Relaxed structures: PdTe2

Hydrostatic pressure was applied to PdTe2. The atoms and the lattice relaxed at each pressure.

PdTe2 (P-3m1), at 1.5 GPa, relaxed in PBEsol (VASP):
{"group": "P-3m1", "cell": {"a": 4.015, "c": 5.029}, "sites": [["Pd", "1a", 0, 0, 0], ["Te", "2d", "1/3", "2/3", 0.2705]]}

PdTe2 (P-3m1), at 6 GPa, relaxed in PBEsol (VASP):
{"group": "P-3m1", "cell": {"a": 3.966, "c": 4.905}, "sites": [["Pd", "1a", 0, 0, 0], ["Te", "2d", "1/3", "2/3", 0.2769]]}
